Relaxed structures: MgZnO2

In MgZnO2, every Zn atom was replaced by Ca, Co, Cu or Sn. Each began in the structure of MgZnO2, and the atoms and the lattice relaxed within its symmetry.

MgCaO2 (P3m1), relaxed in PBEsol (VASP):
{"group": "P3m1", "cell": {"a": 3.524, "c": 21.731}, "sites": [["Ca", "1a", 0, 0, 0.636], ["Ca", "1a", 0, 0, 0.8864], ["Ca", "1c", "2/3", "1/3", 0.2459], ["Ca", "1c", "2/3", "1/3", 0.4961], ["Mg", "1a", 0, 0, 0.1177], ["Mg", "1a", 0, 0, 0.368], ["Mg", "1c", "2/3", "1/3", 0.0085], ["Mg", "1c", "2/3", "1/3", 0.7581], ["O", "1a", 0, 0, 0.0281], ["O", "1a", 0, 0, 0.2779], ["O", "1a", 0, 0, 0.5306], ["O", "1a", 0, 0, 0.7808], ["O", "1c", "2/3", "1/3", 0.1403], ["O", "1c", "2/3", "1/3", 0.3906], ["O", "1c", "2/3", "1/3", 0.6681], ["O", "1c", "2/3", "1/3", 0.9184]]}

MgCoO2 (P3m1), spin-polarized, not the ground state, relaxed in PBEsol (VASP):
{"group": "P3m1", "cell": {"a": 3.238, "c": 20.248}, "sites": [["Co", "1a", 0, 0, 0.6214], ["Co", "1a", 0, 0, 0.8749], ["Co", "1c", "2/3", "1/3", 0.2531], ["Co", "1c", "2/3", "1/3", 0.5043], ["Mg", "1a", 0, 0, 0.1298], ["Mg", "1a", 0, 0, 0.3803], ["Mg", "1c", "2/3", "1/3", 0.0023], ["Mg", "1c", "2/3", "1/3", 0.7509], ["O", "1a", 0, 0, 0.0316], ["O", "1a", 0, 0, 0.2809], ["O", "1a", 0, 0, 0.5255], ["O", "1a", 0, 0, 0.7783], ["O", "1c", "2/3", "1/3", 0.1562], ["O", "1c", "2/3", "1/3", 0.4055], ["O", "1c", "2/3", "1/3", 0.6526], ["O", "1c", "2/3", "1/3", 0.9039]]}

MgSnO2 (P3m1), unstable to distortion according to a learned potential, relaxed in PBEsol (VASP):
{"group": "P3m1", "cell": {"a": 3.326, "c": 25.099}, "sites": [["Mg", "1a", 0, 0, 0.1116], ["Mg", "1a", 0, 0, 0.3634], ["Mg", "1c", "2/3", "1/3", 0.0168], ["Mg", "1c", "2/3", "1/3", 0.7641], ["O", "1a", 0, 0, 0.0311], ["O", "1a", 0, 0, 0.2812], ["O", "1a", 0, 0, 0.5327], ["O", "1a", 0, 0, 0.7804], ["O", "1c", "2/3", "1/3", 0.1272], ["O", "1c", "2/3", "1/3", 0.3797], ["O", "1c", "2/3", "1/3", 0.6816], ["O", "1c", "2/3", "1/3", 0.934], ["Sn", "1a", 0, 0, 0.6366], ["Sn", "1a", 0, 0, 0.8887], ["Sn", "1c", "2/3", "1/3", 0.2357], ["Sn", "1c", "2/3", "1/3", 0.4865]]}

MgSnO2 (P3m1), held on the lattice of MgZnO2, relaxed in PBEsol (VASP):
{"group": "P3m1", "cell": {"a": 3.265, "c": 20.547}, "sites": [["Mg", "1a", 0, 0, 0.1164], ["Mg", "1a", 0, 0, 0.3752], ["Mg", "1c", "2/3", "1/3", 0.0211], ["Mg", "1c", "2/3", "1/3", 0.7725], ["O", "1a", 0, 0, 0.0212], ["O", "1a", 0, 0, 0.2837], ["O", "1a", 0, 0, 0.5525], ["O", "1a", 0, 0, 0.7538], ["O", "1c", "2/3", "1/3", 0.1187], ["O", "1c", "2/3", "1/3", 0.3772], ["O", "1c", "2/3", "1/3", 0.6733], ["O", "1c", "2/3", "1/3", 0.9293], ["Sn", "1a", 0, 0, 0.6474], ["Sn", "1a", 0, 0, 0.885], ["Sn", "1c", "2/3", "1/3", 0.2366], ["Sn", "1c", "2/3", "1/3", 0.4876]]}
